RbKTl2Br4 (P2/m)

This crystal was modelled from RbKTl2Cl4 (P2/m) by replacing Cl by Br.

The geometry is from HSE06 (our DFT code, 420 eV cutoff) under symmetry constraints. Values from r2SCAN (our DFT code) and r2SCAN+SOC (our DFT code) follow a separate relaxation.

Computing times, on virtual CPUs of a shared Intel Xeon server
Method | k-points | One run
HSE06 (our DFT code) | 3×5×3 | 67 s on 2 CPUs
r2SCAN (our DFT code) | 3×5×3 | 64 s on 1 CPU
r2SCAN+SOC (our DFT code) | 3×5×3 | 55 s on 2 CPUs
mBEEF (VASP) | 3×5×3 | not given
r2SCAN0 (VASP) | 2×4×2 | not given
One run is the wall time to compute the 8-atom cell from scratch, at fixed geometry with those k-points, plus any analysis of its bands, orbitals and charges, which differs between methods. Semilocal runs correct the energies, forces and stresses of r2SCAN0 (VASP) for a coarse k-mesh, and a single run's time leaves them out.

The formation energy's elemental references include the Br2 molecule.

Band gap (eV): HSE06 gives 4.15, r2SCAN gives 3.67, r2SCAN+SOC gives 3.42
Formation energy (eV/atom): HSE06 gives −1.451, r2SCAN gives −1.566
Volume per atom (Å³): HSE06 gives 39.26, r2SCAN gives 38.16, r2SCAN+SOC gives 38.01
Harmonic-mean electron mass (m_e): r2SCAN gives 0.448, r2SCAN+SOC gives 0.498

In HSE06 the gap is direct. LDA in the program VASP disagrees on the volume per atom, giving 34.16 Å³. Local-orbital LDA in the program CP2K disagrees on the volume per atom, giving 34.70 Å³.

At 0 K, HSE06 finds no imaginary vibration at the zone centre, though PBEsol in our DFT code finds a vibration that is very soft or unstable.

data_RbKTl2Br4
_symmetry_space_group_name_H-M 'P2/m'
_symmetry_Int_Tables_number 10
_cell_length_a 8.326
_cell_length_b 4.806
_cell_length_c 8.327
_cell_angle_alpha 90
_cell_angle_beta 109.46
_cell_angle_gamma 90
loop_
_atom_site_label
_atom_site_fract_x
_atom_site_fract_y
_atom_site_fract_z
Br1 0.2485 0 0.7446
Br2 0.2522 0.5 0.2558
K1 0 0.5 0.5
Rb1 0 0 0
Tl1 0.5 0.5 0
Tl2 0.5 0 0.5

Rb has 6 Br at 3.43 Å; K has 6 Br at 3.37 to 3.38 Å; Tl has 6 Br at 3.37 to 3.42 Å.